Relaxed structures: Cu4Zn5

Biaxial strain was applied to Cu4Zn5 in the (001) plane. Positive strain is tensile. The atoms and the rest of the lattice relaxed, so that the only stress is the imposed one.

Cu4Zn5 (I4/mmm), relaxed in PBEsol (VASP):
{"group": "I4/mmm", "cell": {"a": 8.074, "c": 3.46}, "sites": [["Cu", "8h", 0.1671, 0.1671, 0.5], ["Zn", "2a", 0, 0, 0], ["Zn", "8i", 0, 0.3275, 0]]}

Cu4Zn5 (I4/mmm), -1% biaxial strain in the (001) plane, relaxed in r2SCAN (VASP):
{"group": "I4/mmm", "cell": {"a": 8.066, "c": 3.499}, "sites": [["Cu", "8h", 0.1672, 0.1672, 0.5], ["Zn", "2a", 0, 0, 0], ["Zn", "8i", 0, 0.3275, 0]]}

Cu4Zn5 (I4/mmm), -1% biaxial strain in the (001) plane, relaxed in PBEsol (VASP):
{"group": "I4/mmm", "cell": {"a": 7.991, "c": 3.521}, "sites": [["Cu", "8h", 0.1671, 0.1671, 0.5], ["Zn", "2a", 0, 0, 0], ["Zn", "8i", 0, 0.3278, 0]]}

Cu4Zn5 (I4/mmm), +1% biaxial strain in the (001) plane, relaxed in r2SCAN (VASP):
{"group": "I4/mmm", "cell": {"a": 8.229, "c": 3.385}, "sites": [["Cu", "8h", 0.1671, 0.1671, 0.5], ["Zn", "2a", 0, 0, 0], ["Zn", "8i", 0, 0.3269, 0]]}

Cu4Zn5 (I4/mmm), +1% biaxial strain in the (001) plane, relaxed in PBEsol (VASP):
{"group": "I4/mmm", "cell": {"a": 8.152, "c": 3.409}, "sites": [["Cu", "8h", 0.1671, 0.1671, 0.5], ["Zn", "2a", 0, 0, 0], ["Zn", "8i", 0, 0.3272, 0]]}

Cu4Zn5 (I4/mmm), +2% biaxial strain in the (001) plane, relaxed in r2SCAN (VASP):
{"group": "I4/mmm", "cell": {"a": 8.31, "c": 3.332}, "sites": [["Cu", "8h", 0.167, 0.167, 0.5], ["Zn", "2a", 0, 0, 0], ["Zn", "8i", 0, 0.3267, 0]]}

Cu4Zn5 (I4/mmm), +2% biaxial strain in the (001) plane, relaxed in PBEsol (VASP):
{"group": "I4/mmm", "cell": {"a": 8.233, "c": 3.354}, "sites": [["Cu", "8h", 0.167, 0.167, 0.5], ["Zn", "2a", 0, 0, 0], ["Zn", "8i", 0, 0.3268, 0]]}

Cu4Zn5 (I4/mmm), +2% biaxial strain in the (001) plane, other dimensions held, relaxed in r2SCAN (VASP):
{"group": "I4/mmm", "cell": {"a": 8.31, "c": 3.44}, "sites": [["Cu", "8h", 0.1672, 0.1672, 0.5], ["Zn", "2a", 0, 0, 0], ["Zn", "8i", 0, 0.3265, 0]]}

Cu4Zn5 (I4/mmm), +2% biaxial strain in the (001) plane, other dimensions held, relaxed in PBEsol (VASP):
{"group": "I4/mmm", "cell": {"a": 8.233, "c": 3.462}, "sites": [["Cu", "8h", 0.1672, 0.1672, 0.5], ["Zn", "2a", 0, 0, 0], ["Zn", "8i", 0, 0.3266, 0]]}
